Relaxed structures: LaYAuSi3

In LaYAuSi3, one La atom in 4 was replaced by Ca or Ce. All runs used one cell of 24 atoms, in which the atoms and the lattice relaxed.

LaYAuSi3 (Fmmm), relaxed in r2SCAN+D3(BJ)-ATM+SOC:
{"group": "Fmmm", "cell": {"a": 8.176, "b": 8.609, "c": 14.245}, "sites": [["Au", "8i", 0, 0, 0.3299], ["La", "8h", 0, 0.2447, 0], ["Si", "8i", 0, 0, 0.1642], ["Si", "16n", 0.2481, 0, 0.0832], ["Y", "8f", 0.25, 0.25, 0.25]]}

Ca substituting for La in LaYAuSi3 (Fmmm), 1 in 4, relaxed in r2SCAN:
{"group": "Amm2", "cell": {"a": 8.216, "b": 14.259, "c": 8.611}, "sites": [["Au", "4d", 0, 0.1694, 0.503], ["Au", "4e", 0.5, 0.1685, 0.0054], ["Ca", "2b", 0.5, 0, 0.2514], ["La", "2a", 0, 0, 0.2444], ["La", "2a", 0, 0, 0.7553], ["La", "2b", 0.5, 0, 0.745], ["Si", "4d", 0, 0.1643, 0.9986], ["Si", "4e", 0.5, 0.1646, 0.4952], ["Si", "8f", 0.2476, 0.0832, 0.0025], ["Si", "8f", 0.2535, 0.0831, 0.4968], ["Y", "8f", 0.2497, 0.2494, 0.7505]]}

Ca substituting for La in LaYAuSi3 (Fmmm), 1 in 4, relaxed in PBEsol:
{"group": "Amm2", "cell": {"a": 8.189, "b": 14.202, "c": 8.424}, "sites": [["Au", "4d", 0, 0.1693, 0.5024], ["Au", "4e", 0.5, 0.1682, 0.0053], ["Ca", "2b", 0.5, 0, 0.2522], ["La", "2a", 0, 0, 0.2444], ["La", "2a", 0, 0, 0.7553], ["La", "2b", 0.5, 0, 0.745], ["Si", "4d", 0, 0.1644, 0.9989], ["Si", "4e", 0.5, 0.1648, 0.4958], ["Si", "8f", 0.2478, 0.0833, 0.0024], ["Si", "8f", 0.2531, 0.0832, 0.4967], ["Y", "8f", 0.2497, 0.249, 0.7505]]}

Ca substituting for La in LaYAuSi3 (Fmmm), 1 in 4, relaxed in r2SCAN+D3(BJ)-ATM+SOC:
{"group": "Amm2", "cell": {"a": 8.181, "b": 14.205, "c": 8.556}, "sites": [["Au", "4d", 0, 0.1695, 0.5029], ["Au", "4e", 0.5, 0.1687, 0.0053], ["Ca", "2b", 0.5, 0, 0.2512], ["La", "2a", 0, 0, 0.2448], ["La", "2a", 0, 0, 0.755], ["La", "2b", 0.5, 0, 0.7454], ["Si", "4d", 0, 0.1643, 0.9985], ["Si", "4e", 0.5, 0.1646, 0.4949], ["Si", "8f", 0.248, 0.0832, 0.0028], ["Si", "8f", 0.2533, 0.0831, 0.4968], ["Y", "8f", 0.2498, 0.2494, 0.7504]]}
